Relaxed structures: SnO2

In SnO2, every Sn atom was replaced by Ti, Ge, Ru or Hf. Each began in the structure of SnO2, and the atoms and the lattice relaxed within its symmetry.

HfO2 (P42/mnm), relaxed in SCAN (VASP):
{"group": "P4_2/mnm", "cell": {"a": 4.802, "c": 3.194}, "sites": [["Hf", "2a", 0, 0, 0], ["O", "4f", 0.1949, 0.8051, 0.5]]}

TiO2 (P42/mnm), held on the lattice of SnO2, relaxed in SCAN (VASP):
{"group": "P4_2/mnm", "cell": {"a": 4.755, "c": 3.199}, "sites": [["O", "4f", 0.1909, 0.8091, 0.5], ["Ti", "2a", 0, 0, 0]]}
